Relaxed structures: Nb4N3

Shear strain was applied to Nb4N3 between [110] and [001]. The strain is the decrease of the right angle between them, in hundredths of a radian. Only the atoms relaxed in the strained cells.

Nb4N3 (I4/mmm), +1.2% shear strain between [110] and [001], relaxed in PBE (VASP):
{"group": "C2/m", "cell": {"a": 6.223, "b": 6.222, "c": 5.298, "beta": 125.27}, "sites": [["N", "2a", 0, 0, 0], ["N", "4h", 0, 0.2499, 0.5], ["Nb", "4e", 0.25, 0.25, 0], ["Nb", "4i", 0.2458, 0.5, 0.4917]]}

Nb4N3 (I4/mmm), +2.4% shear strain between [110] and [001], relaxed in PBE (VASP):
{"group": "C2/m", "cell": {"a": 6.223, "b": 6.222, "c": 5.268, "beta": 124.82}, "sites": [["N", "2a", 0, 0, 0], ["N", "4h", 0, 0.2499, 0.5], ["Nb", "4e", 0.25, 0.25, 0], ["Nb", "4i", 0.2459, 0.5, 0.4918]]}

Nb4N3 (I4/mmm), +3.6% shear strain between [110] and [001], relaxed in PBE (VASP):
{"group": "C2/m", "cell": {"a": 6.223, "b": 6.222, "c": 5.237, "beta": 124.36}, "sites": [["N", "2a", 0, 0, 0], ["N", "4h", 0, 0.2498, 0.5], ["Nb", "4e", 0.25, 0.25, 0], ["Nb", "4i", 0.2458, 0.5, 0.4919]]}
